Relaxed structures: InGaAlSb3

In InGaAlSb3, every Al atom was replaced by B or Tl. Each began in the structure of InGaAlSb3, and the atoms and the lattice relaxed within its symmetry.

InGaAlSb3 (Cc), relaxed in r2SCAN+D4 (our DFT code):
{"group": "Cc", "cell": {"a": 7.664, "b": 13.285, "c": 7.664, "beta": 109.46}, "sites": [["Al", "4a", 0.2499, 0.0834, 0.5], ["Ga", "4a", 0.2498, 0.2467, 0.9999], ["In", "4a", 0.2504, 0.4146, 0.5005], ["Sb", "4a", 0.1166, 0.4082, 0.1132], ["Sb", "4a", 0.1186, 0.2421, 0.6307], ["Sb", "4a", 0.1397, 0.0826, 0.1308]]}

InGaAlSb3 (Cc), relaxed in HISS (our DFT code):
{"group": "Cc", "cell": {"a": 7.647, "b": 13.253, "c": 7.646, "beta": 109.51}, "sites": [["Al", "4a", 0.2499, 0.0833, 0.5001], ["Ga", "4a", 0.2498, 0.2471, 0.0001], ["In", "4a", 0.2504, 0.4146, 0.5004], ["Sb", "4a", 0.1171, 0.4087, 0.1137], ["Sb", "4a", 0.1188, 0.2425, 0.6306], ["Sb", "4a", 0.139, 0.0829, 0.1302]]}

InGaBSb3 (Cc), relaxed in PBEsol (our DFT code):
{"group": "Cc", "cell": {"a": 7.218, "b": 12.728, "c": 7.106, "beta": 107.35}, "sites": [["B", "4a", 0.2531, 0.0731, 0.5042], ["Ga", "4a", 0.2496, 0.2416, 0.9994], ["In", "4a", 0.2536, 0.4091, 0.5018], ["Sb", "4a", 0.0822, 0.4094, 0.0952], ["Sb", "4a", 0.127, 0.2177, 0.6143], ["Sb", "4a", 0.1595, 0.0677, 0.16]]}

InGaBSb3 (Cc), relaxed in HSE06 (our DFT code):
{"group": "Cc", "cell": {"a": 7.252, "b": 12.766, "c": 7.138, "beta": 107.49}, "sites": [["B", "4a", 0.2531, 0.0738, 0.5043], ["Ga", "4a", 0.2498, 0.2418, 0.9994], ["In", "4a", 0.2533, 0.41, 0.5019], ["Sb", "4a", 0.0821, 0.4092, 0.0962], ["Sb", "4a", 0.1277, 0.2186, 0.6141], ["Sb", "4a", 0.1591, 0.0675, 0.1591]]}

InGaBSb3 (Cc), relaxed in HISS (our DFT code):
{"group": "Cc", "cell": {"a": 7.214, "b": 12.686, "c": 7.106, "beta": 107.6}, "sites": [["B", "4a", 0.253, 0.0741, 0.5042], ["Ga", "4a", 0.2498, 0.2419, 0.9994], ["In", "4a", 0.2532, 0.4103, 0.5019], ["Sb", "4a", 0.0827, 0.409, 0.0967], ["Sb", "4a", 0.1276, 0.2193, 0.6145], ["Sb", "4a", 0.1588, 0.0678, 0.1583]]}

InGaBSb3 (Cc), relaxed in LDA (CP2K):
{"group": "Cc", "cell": {"a": 7.166, "b": 12.623, "c": 7.062, "beta": 107.46}, "sites": [["B", "4a", 0.253, 0.0737, 0.5042], ["Ga", "4a", 0.2494, 0.2417, 0.9989], ["In", "4a", 0.2536, 0.4097, 0.502], ["Sb", "4a", 0.083, 0.4091, 0.0963], ["Sb", "4a", 0.1268, 0.2186, 0.6144], ["Sb", "4a", 0.1592, 0.0679, 0.1591]]}

InGaTlSb3 (Cc), relaxed in PBEsol (our DFT code):
{"group": "Cc", "cell": {"a": 7.876, "b": 13.616, "c": 7.878, "beta": 109.81}, "sites": [["Ga", "4a", 0.2502, 0.2489, 0.4996], ["In", "4a", 0.2506, 0.0858, 0.9998], ["Sb", "4a", 0.3648, 0.0893, 0.3788], ["Sb", "4a", 0.3718, 0.4077, 0.3845], ["Sb", "4a", 0.3872, 0.2478, 0.8623], ["Tl", "4a", 0.2504, 0.4138, 0]]}

InGaTlSb3 (Cc), relaxed in r2SCAN+D4 (our DFT code):
{"group": "Cc", "cell": {"a": 7.887, "b": 13.636, "c": 7.889, "beta": 109.85}, "sites": [["Ga", "4a", 0.2503, 0.2489, 0.4996], ["In", "4a", 0.2506, 0.0857, 0.9999], ["Sb", "4a", 0.3646, 0.0895, 0.379], ["Sb", "4a", 0.3717, 0.4074, 0.3846], ["Sb", "4a", 0.3874, 0.2476, 0.8623], ["Tl", "4a", 0.2504, 0.4138, 0.9997]]}

InGaTlSb3 (Cc), relaxed in HSE06 (our DFT code):
{"group": "Cc", "cell": {"a": 7.915, "b": 13.683, "c": 7.91, "beta": 109.8}, "sites": [["Ga", "4a", 0.2503, 0.2491, 0.4994], ["In", "4a", 0.2504, 0.0855, 0.9996], ["Sb", "4a", 0.3655, 0.0894, 0.3791], ["Sb", "4a", 0.3718, 0.4082, 0.384], ["Sb", "4a", 0.3868, 0.2479, 0.8633], ["Tl", "4a", 0.2502, 0.4139, 0.9996]]}

InGaTlSb3 (Cc), relaxed in HISS (our DFT code) (doubtful: the result may have an error that comes from the set-up or the analysis):
{"group": "Cc", "cell": {"a": 7.804, "b": 13.506, "c": 7.813, "beta": 109.36}, "sites": [["Ga", "4a", 0.2508, 0.2494, 0.5003], ["In", "4a", 0.2498, 0.0852, 0.0005], ["Sb", "4a", 0.3659, 0.0897, 0.3787], ["Sb", "4a", 0.3714, 0.4084, 0.3826], ["Sb", "4a", 0.3872, 0.2477, 0.8634], ["Tl", "4a", 0.2498, 0.4138, 0.9995]]}

InGaTlSb3 (Cc), relaxed in LDA (CP2K):
{"group": "Cc", "cell": {"a": 7.807, "b": 13.5, "c": 7.809, "beta": 109.78}, "sites": [["Ga", "4a", 0.2501, 0.2488, 0.4997], ["In", "4a", 0.2506, 0.0857, 0.9999], ["Sb", "4a", 0.3647, 0.0892, 0.3788], ["Sb", "4a", 0.372, 0.4075, 0.3844], ["Sb", "4a", 0.3871, 0.2477, 0.8625], ["Tl", "4a", 0.2504, 0.4141, 0.9997]]}
